Magnetic moments of V5BSi3 (P63/mcm)

The starting structure is Materials Project mp-1188823.

Method
VASP relaxed the atoms and the lattice in PBE, with PBE PAW potentials (B, Si, V_pv), a 520 eV cutoff, Gaussian smearing of 0.1 eV and 4×4×6 k-points along the computed cell's own vectors. The spins are collinear and spin–orbit coupling is left out, so no moment has an orbital part. An atom's moment is the part within a sphere round it, so the atoms' moments needn't add up to the cell's.

Computing times, on virtual CPUs of a shared Intel Xeon server
Method | k-points | Work | Runs | Total CPU time
PBE (VASP) | 4×4×6 | 1 cell of 18 atoms, relaxed | 4 | 75 min
A total includes any relaxation, mostly from another method's geometry, and further runs for band edges, spin states, other properties or references, whose cells and meshes can differ.

The PBE formation energy is against the pure elements, each relaxed by the same method, and has no fitted corrections. In a test on known compounds, such values lay typically 0.05 eV per atom from measured enthalpies, and over 0.18 in one case of ten. It doesn't show whether the crystal is stable against other compounds.

Structure
The crystal is hexagonal (P63/mcm). Its 18-atom cell in POSCAR format:
V5BSi3
1.0
7.2096 0 0
-3.6048 6.2437 0
0 0 4.8421
B Si V
2 6 10
Direct
0 0 0.5
0 0 0
0.4019 0.4019 0.25
0.5981 0 0.25
0 0.5981 0.25
0.5981 0.5981 0.75
0.4019 0 0.75
0 0.4019 0.75
0.6667 0.3333 0.5
0.3333 0.6667 0.5
0.3333 0.6667 0
0.6667 0.3333 0
0.7531 0.7531 0.25
0.2469 0 0.25
0 0.2469 0.25
0.2469 0.2469 0.75
0.7531 0 0.75
0 0.7531 0.75

Spin moments in μB, in the same order of atoms:
PBE: 0.00 0.00 0.00 0.00 0.00 0.00 0.00 0.00 0.00 0.00 0.00 0.00 0.00 0.00 0.00 0.00 0.00 0.00

Results
Net spin moment of the 18-atom cell: PBE gives 0.00 μB
Formation energy: PBE gives −0.640 eV/atom
Volume: PBE gives 12.11 Å³ per atom

In PBE the state given has no atom with a moment of 0.1 μB or more, and no gap or one of under 0.1 eV. Its spins started with sizes of 2.5 μB on V. The crystal was first relaxed from a start with parallel spins, and two other patterns of signs were then tried at that geometry. Both ended with much the same moments as the first. An order that wasn't tried may lie lower. The relaxation kept the symmetry of the atoms and their starting spins. Any distortions of under 0.02 Å were then averaged out.